Computed properties of W2Ti2SeSTe6 (Pm)

W2Ti2SeSTe6 was modelled from WMoSeTe3 (Pm; itself made from MoTe2 by substitution) by replacing 50% of the Se by S in an ordered pattern, then replacing Mo by Ti.

How was it computed?
The geometry is from rev-vdW-DF2 (VASP, 450 eV cutoff) under symmetry constraints.

Computing times, on virtual CPUs of a shared server
Method | k-points | Work | Runs | Total CPU time
rev-vdW-DF2 (VASP) | 6×10×3 | 4 cells of 12 atoms, relaxed | 38 | 9 h
This crystal was computed as one of a series. A total includes any relaxation, mostly from another method's geometry, and further runs for band edges, spin states, other properties or references, whose cells and meshes can differ.

The formation energy's elemental references include the S8 molecule. The density of states is a broadened average over interpolated bands, and can be 20% or more from the value at the Fermi level itself.

Where are the atoms?
data_W2Ti2SeSTe6
_symmetry_space_group_name_H-M 'Pm'
_symmetry_Int_Tables_number 6
_cell_length_a 6.111
_cell_length_b 3.519
_cell_length_c 13.866
_cell_angle_alpha 90
_cell_angle_beta 91.81
_cell_angle_gamma 90
loop_
_atom_site_label
_atom_site_fract_x
_atom_site_fract_y
_atom_site_fract_z
S1 0.8584 0.5 0.3619
Se1 0.6413 0 0.6307
Ti1 0.8104 0.5 0.7406
Ti2 0.3209 0 0.7429
Te1 0.6559 0 0.881
Te2 0.8416 0.5 0.1208
Te3 0.3642 0 0.3888
Te4 0.1563 0.5 0.8758
Te5 0.1357 0.5 0.6099
Te6 0.3445 0 0.1303
W1 0.6992 0 0.2582
W2 0.1718 0.5 0.2592

What does the calculation predict?
Method | Formation energy (eV/atom) | Volume per atom (Å³) | Density of states within 0.4 eV of E_F (states/eV per atom)
rev-vdW-DF2 | −0.461 | 24.84 | 0.46

It has no band gap in rev-vdW-DF2, and the states at the Fermi level are mainly Ti d and Te p.